Pb3Ti3WO12 (R3)

This crystal was modelled from Pb3Ge3WO12 (R3; itself made from In6WO12 by substitution) by replacing Ge by Ti.

Structure relaxed by PBEsol in the program VASP. Relaxed separately: the machine-learned potential CHGNet 0.3.0.

Computing times, on virtual CPUs of a shared server
Method | k-points | One run
PBEsol (VASP) | 4×4×4 | 4.2 min on 6 CPUs
CHGNet 0.3.0 | n/a | under 1 s on 1 CPU
One run is the wall time to compute the 19-atom cell from scratch, at fixed geometry with those k-points, plus any analysis of its bands, orbitals and charges, which differs between methods.

Spin-orbit coupling is left out of the properties listed below, though the crystal holds Pb and W.

Trigonal, R3 (No. 146, hexagonal axes), with a = 11.541 Å, c = 8.673 Å
O 9b (0.0192, 0.3948, 0.066), 9b (0.1504, 0.1378, 0.382), 9b (0.1410, 0.0037, 0.103), 9b (0.6564, 0.1889, 0.182)
Ti 9b (0.0152, 0.1625, 0.311)
W 3a (0, 0, 0.944)
Pb 9b (0.0139, 0.4917, 0.308)

Ti has 4 O at 1.79 to 1.85 Å; Pb has 4 O at 2.37 to 2.47 Å; W has 6 O at 1.81 to 2.12 Å.

At 0 K, local-orbital PBEsol in the program CP2K finds no imaginary vibration at the zone centre.

Property | PBEsol | CHGNet 0.3.0
Band gap (eV) | 3.35 | n/a
Formation energy (eV/atom) | −2.265 | n/a
Volume per atom (Å³) | 17.55 | 18.38
Bulk modulus (GPa) | n/a | 36
Harmonic-mean electron mass (m_e) | 3.402 | n/a
Highest TO phonon at Γ (cm⁻¹) | n/a | 788

In PBEsol the gap is indirect; the valence edge is mainly O p; the conduction edge is mainly Ti d and W d.